Relaxed structures: WMo3O12

In WMo3O12, every Mo atom was replaced by Cr or Re. Each began in the structure of WMo3O12, and the atoms and the lattice relaxed within its symmetry.

WRe3O12 (Pm), held on the lattice of WMo3O12, relaxed in rVV10:
{"group": "Pm", "cell": {"a": 3.907, "b": 3.731, "c": 14.154, "beta": 90.08}, "sites": [["O", "1a", 0.0001, 0, 0.0614], ["O", "1a", 0.4995, 0, 0.2786], ["O", "1a", 0.5001, 0, 0.9045], ["O", "1a", 0.5002, 0, 0.5608], ["O", "1a", 0.9997, 0, 0.7753], ["O", "1a", 0.9999, 0, 0.4081], ["O", "1b", 0.0001, 0.5, 0.9323], ["O", "1b", 0.0001, 0.5, 0.5944], ["O", "1b", 0.0003, 0.5, 0.2268], ["O", "1b", 0.4999, 0.5, 0.4411], ["O", "1b", 0.5, 0.5, 0.0903], ["O", "1b", 0.5005, 0.5, 0.7235], ["Re", "1a", 0.0001, 0, 0.8957], ["Re", "1a", 0.4999, 0, 0.398], ["Re", "1b", 0.5001, 0.5, 0.6034], ["W", "1b", 0.9996, 0.5, 0.1058]]}
